Computed properties of Hf2Zr2N3 (I4/mmm)

This crystal was derived from Hf2Nb2N3 (I4/mmm; itself made from Nb4N3 by substitution) by replacing Nb by Zr.

Method
The geometry is from r2SCAN (our DFT code, 500 eV cutoff) under symmetry constraints. Values from PBEsol (our DFT code) follow a separate relaxation.

Computing times, on virtual CPUs of a shared AMD EPYC server
Method | k-points | One run
r2SCAN (our DFT code) | 12×12×12 | 1.7 min on 1 CPU
PBEsol (our DFT code) | 12×12×12 | 65 s on 1 CPU
r2SCAN+rVV10 (VASP) | 12×12×12 | not given
HSE06 (our DFT code) | 10×10×10 | 1.7 min on 12 CPUs
One run is the wall time to compute the 7-atom cell from scratch, at fixed geometry with those k-points, plus any analysis of its bands, orbitals and charges, which differs between methods.

The resistivity is only the part that phonons cause in a perfect, ordered crystal, by the Boltzmann equation with harmonic phonons and no thermal expansion. In tests, half of 74 compounds measured 1.1 to 2 times r2SCAN's value, or 1.2 to 2.1 times PBEsol's, in part from their defects. A quarter measured more, carbides often several times as much, and a few about a third less than was computed. Spin-orbit coupling is left out, and can matter with Hf: in tests with Ta, W, Re, Ir and Pt, leaving it out put the resistivity 4 to 36% low. The mean over directions is the inverse of the mean conductivity, and is near a polycrystal's value.

Properties
Property | r2SCAN | PBEsol
Formation energy (eV/atom) | −1.667 | −1.669
Volume per atom (Å³) | 13.55 | 13.28
Resistivity from phonons at 300 K (mean over directions), in μΩ cm | 44.2 | 31.5
Bulk modulus (GPa) | n/a | 229

It has no band gap in r2SCAN, and the states at the Fermi level are mainly Zr d and Hf d. It has none in HSE06 either.

Stability
At 0 K, r2SCAN finds no imaginary vibration in a supercell of 448 atoms.

Structure
data_Hf2Zr2N3
_symmetry_space_group_name_H-M 'I4/mmm'
_symmetry_Int_Tables_number 139
_cell_length_a 4.528
_cell_length_b 4.528
_cell_length_c 9.254
_cell_angle_alpha 90
_cell_angle_beta 90
_cell_angle_gamma 90
loop_
_atom_site_label
_atom_site_fract_x
_atom_site_fract_y
_atom_site_fract_z
N1 0 0.5 0.25
N2 0 0 0
Zr1 0 0.5 0
Hf1 0 0 0.236